Orthorhombic In3AlNSb3 from first principles

In3AlNSb3 was built from In3AlAsSb3 (Amm2; itself made from InSb by substitution) by replacing As by N.

r2SCAN: meta-GGA DFT (our DFT code), gave the structure
HSE06: hybrid DFT (our DFT code), relaxed for itself
PBEsol: plane-wave DFT (our DFT code), relaxed for itself

Computing times, on virtual CPUs of a shared AMD EPYC server
Method | k-points | One run
r2SCAN (our DFT code) | 8×5×5 | 2.4 min on 1 CPU
PBEsol (our DFT code) | 8×5×5 | 60 s on 1 CPU
MS-PBEl (VASP) | 8×5×5 | not given
HSE06 (our DFT code) | 8×5×5 | 2.4 min on 6 CPUs
HSE12s (our DFT code) | 8×5×5 | 2.5 min on 6 CPUs
One run is the wall time to compute the 8-atom cell from scratch, at fixed geometry with those k-points, plus any analysis of its bands, orbitals and charges, which differs between methods.

The hardness isn't simulated, but is estimated as 0.151 times the shear modulus, by Teter's empirical rule. In tests on known covalent crystals, that was typically within 20% of the measured hardness, and at times 50% off. It leaves out the hardening of real samples by alloying, dopants and other defects. HSE06 tends to make a metal's bands too wide and its moments too large, so a GGA is often nearer to measurement. The density of states is a broadened average over interpolated bands, and can be 20% or more from the value at the Fermi level itself.

The crystal is orthorhombic (Amm2). Its primitive cell in POSCAR format:
In3AlNSb3
1.0
4.2322 0 0
0 4.3217 6.1392
0 -4.3217 6.1392
Al N In Sb
1 1 3 3
Direct
0.5 0.9951 0.9951
0 0.6278 0.6278
0 0.5199 0.9413
0 0.9413 0.5199
0.5 0.5368 0.5368
0 0.1204 0.1204
0.5 0.1288 0.6298
0.5 0.6298 0.1288

At 0 K, r2SCAN finds no imaginary vibration at the zone centre.

Property | Method and value
Formation energy (eV/atom) | r2SCAN gives −0.013, HSE06 gives 0.048, PBEsol gives 0.110
Volume per atom (Å³) | r2SCAN gives 28.07, HSE06 gives 27.91, PBEsol gives 27.61
Bulk modulus (GPa) | PBEsol gives 53
Vickers hardness estimate (GPa) | PBEsol gives 2.5
Density of states at E_F (states/eV per atom) | r2SCAN gives 0.21, HSE06 gives 0.15, PBEsol gives 0.26
Shear modulus (GPa) | PBEsol gives 16

It has no band gap in r2SCAN, and the states at the Fermi level are mainly Sb p. It has none in HSE06 or HSE12s either.